H2HfTeO6 (R-3)

H2HfTeO6 was built from H2HfWO6 (R-3; itself made from LiNbO3 by substitution) by replacing W by Te.

PBE: plane-wave DFT (VASP), gave the structure
G0W0@PBEsol: many-body GW (VASP), at the PBE geometry
PET-MAD-S 1.6: machine-learned potential, relaxed for itself
r2SCAN: meta-GGA DFT (VASP), relaxed for itself

Computing times, on virtual CPUs of a shared server
Method | k-points | One run
PBE (VASP) | 7×7×7 | not given
r2SCAN (VASP) | 7×7×7 | not given
HSE06@PBE (GPAW) | 4×4×4 | 3.6 min on 2 CPUs
G0W0@PBEsol (VASP) | 3×3×3 | not given
PET-MAD-S 1.6 | n/a | under 1 s on 1 CPU
One run is the wall time to compute the 10-atom cell from scratch, at fixed geometry with those k-points, plus any analysis of its bands, orbitals and charges, which differs between methods.

A machine-learned potential finds that this structure, once disturbed, distorts and gains at least 184 meV per atom. The G0W0@PBEsol gap is rough, as its k-mesh is coarse. Spin-orbit coupling is left out of the properties listed below, though the crystal holds Te.

Property | Method and value
Band gap (eV) | PBE gives 2.61, G0W0@PBEsol gives 4.26, r2SCAN gives 3.61
Formation energy (eV/atom) | PBE gives −1.495
Volume per atom (Å³) | PBE gives 9.31, PET-MAD-S 1.6 gives 9.08, r2SCAN gives 9.00
Highest TO phonon at Γ (cm⁻¹) | PBE gives 1311, PET-MAD-S 1.6 gives 1378, r2SCAN gives 1353

In PBE the gap is direct; the valence edge is mainly O p; the conduction edge is mainly O p and Te s.

At 0 K, PBE finds it unstable, with imaginary vibration at the zone centre (down to 1367i cm⁻¹).

The crystal is trigonal, R-3 (No. 148, hexagonal axes), with a = 4.686 Å, c = 14.682 Å. Its sites are H 6c (0, 0, 0.2417); O 18f (0.0142, 0.3174, 0.2463); Hf 3a (0, 0, 0); Te 3b (0, 0, 1/2). Hf has 6 O at 2.10 Å; Te has 6 O at 1.96 Å; H has 3 O at 1.46 Å.